Relaxed structures: HgAl2Te4

Hydrostatic pressure was applied to HgAl2Te4. The atoms and the lattice relaxed at each pressure.

HgAl2Te4 (I-4), at 1 GPa, relaxed in PBEsol (GPAW):
{"group": "I-4", "cell": {"a": 6.053, "c": 11.701}, "sites": [["Al", "2b", 0, 0, 0.5], ["Al", "2d", 0, 0.5, 0.75], ["Hg", "2a", 0, 0, 0], ["Te", "8g", 0.2177, 0.2553, 0.3587]]}

HgAl2Te4 (I-4), at 2 GPa, relaxed in PBEsol (GPAW):
{"group": "I-4", "cell": {"a": 5.995, "c": 11.626}, "sites": [["Al", "2b", 0, 0, 0.5], ["Al", "2d", 0, 0.5, 0.75], ["Hg", "2a", 0, 0, 0], ["Te", "8g", 0.215, 0.2582, 0.3577]]}

HgAl2Te4 (I-4), at 4 GPa, relaxed in PBEsol (GPAW):
{"group": "I-4", "cell": {"a": 5.9, "c": 11.498}, "sites": [["Al", "2b", 0, 0, 0.5], ["Al", "2d", 0, 0.5, 0.75], ["Hg", "2a", 0, 0, 0], ["Te", "8g", 0.2108, 0.2625, 0.3561]]}
